Tetragonal Sn2ClF5 from first principles

Sn2ClF5 was built from PbF3 (Fm-3m) by replacing 16.7% of the F by Cl in an ordered pattern, then replacing Pb by Sn.

Structure relaxed by PBEsol in our DFT code. Also run on that structure: G0W0@r2SCAN (VASP). Relaxed separately: the machine-learned potential SevenNet-0 and r2SCAN (our DFT code).

Computing times, on virtual CPUs of a shared AMD EPYC server
Method | k-points | One run
PBEsol (our DFT code) | 5×5×5 | 24 s on 1 CPU
r2SCAN (our DFT code) | 5×5×5 | 17 s on 1 CPU
HSE06 (our DFT code) | 3×3×3 | 53 s on 1 CPU
SCAN0 (VASP) | 3×3×3 | not given
HSE06 (VASP) | 3×3×3 | not given
G0W0@r2SCAN (VASP) | 4×4×4 | not given
evGW0@PBEsol (VASP) | 2×2×2 | not given
SevenNet-0 | n/a | under 1 s on 1 CPU
One run is the wall time to compute the 8-atom cell from scratch, at fixed geometry with those k-points, plus any analysis of its bands, orbitals and charges, which differs between methods. Semilocal runs correct the energies, forces and stresses of HSE06 (our DFT code), SCAN0 (VASP) and HSE06 (VASP) for a coarse k-mesh, and a single run's time leaves them out.

A machine-learned potential finds that this structure, once disturbed, distorts and gains at least 9 meV per atom. The G0W0@r2SCAN gap is rough, as its basis and k-mesh aren't fully converged.

The crystal is tetragonal, I4mm (No. 107), with a = 6.067 Å, c = 9.641 Å. Its sites are Cl 2a (0, 0, 0.762); F 2a (0, 0, 0.215), 8c (0.233, 0.233, 0.012); Sn 2a (0, 0, 0.009), 2a (0, 0, 0.465). Sn has 1 Cl at 2.38 to 2.86 and 5 F at 1.99 to 2.40 Å.

Property | PBEsol | G0W0@r2SCAN | SevenNet-0 | r2SCAN
Band gap (eV) | 2.52 | 5.03 | n/a | 3.26
Formation energy (eV/atom) | −2.157 | n/a | −2.162 | −2.313
Volume per atom (Å³) | 22.18 | n/a | 23.01 | 22.22
Harmonic-mean electron mass (m_e) | 0.476 | n/a | n/a | 0.524
Harmonic-mean hole mass (m_e) | 0.92 | n/a | n/a | 0.99
Mean electronic permittivity | 2.91 | n/a | n/a | 2.62

In PBEsol the gap is indirect; the valence edge is mainly Sn s and F p; the conduction edge is mainly Sn s and Sn p. The self-consistent evGW0@PBEsol in the program VASP gives a band gap of 5.08 eV. OptPBE-vdW in the program VASP has no result, as it relaxes the crystal to another structure.

At 0 K, PBEsol finds it unstable, with imaginary vibration at the zone centre (down to 43i cm⁻¹).